Relaxed structures: Na2LaYSe4

In Na2LaYSe4, every Na atom was replaced by Li or Ag. Each began in the structure of Na2LaYSe4, and the atoms and the lattice relaxed within its symmetry.

Li2LaYSe4 (P2/m), relaxed in PBEsol:
{"group": "P2/m", "cell": {"a": 6.806, "b": 4.131, "c": 7.163, "beta": 110.51}, "sites": [["La", "1e", 0.5, 0.5, 0], ["Li", "1a", 0, 0, 0], ["Li", "1f", 0, 0.5, 0.5], ["Se", "2m", 0.2388, 0, 0.7346], ["Se", "2n", 0.2432, 0.5, 0.2582], ["Y", "1g", 0.5, 0, 0.5]]}

Ag2LaYSe4 (P2/m), unstable to distortion according to a learned potential, relaxed in PBEsol:
{"group": "P2/m", "cell": {"a": 6.604, "b": 4.24, "c": 7.354, "beta": 112.23}, "sites": [["Ag", "1a", 0, 0, 0], ["Ag", "1f", 0, 0.5, 0.5], ["La", "1e", 0.5, 0.5, 0], ["Se", "2m", 0.2418, 0, 0.7355], ["Se", "2n", 0.2425, 0.5, 0.2549], ["Y", "1g", 0.5, 0, 0.5]]}

Ag2LaYSe4 (P2/m), held on the lattice of Na2LaYSe4, relaxed in r2SCAN:
{"group": "P2/m", "cell": {"a": 7.349, "b": 4.25, "c": 7.369, "beta": 109.5}, "sites": [["Ag", "1a", 0, 0, 0], ["Ag", "1f", 0, 0.5, 0.5], ["La", "1e", 0.5, 0.5, 0], ["Se", "2m", 0.2543, 0, 0.74], ["Se", "2n", 0.2593, 0.5, 0.2631], ["Y", "1g", 0.5, 0, 0.5]]}

Ag2LaYSe4 (P2/m), held on the lattice of Na2LaYSe4, relaxed in PBEsol:
{"group": "P2/m", "cell": {"a": 7.284, "b": 4.207, "c": 7.291, "beta": 109.48}, "sites": [["Ag", "1a", 0, 0, 0], ["Ag", "1f", 0, 0.5, 0.5], ["La", "1e", 0.5, 0.5, 0], ["Se", "2m", 0.2501, 0, 0.7388], ["Se", "2n", 0.2553, 0.5, 0.2616], ["Y", "1g", 0.5, 0, 0.5]]}
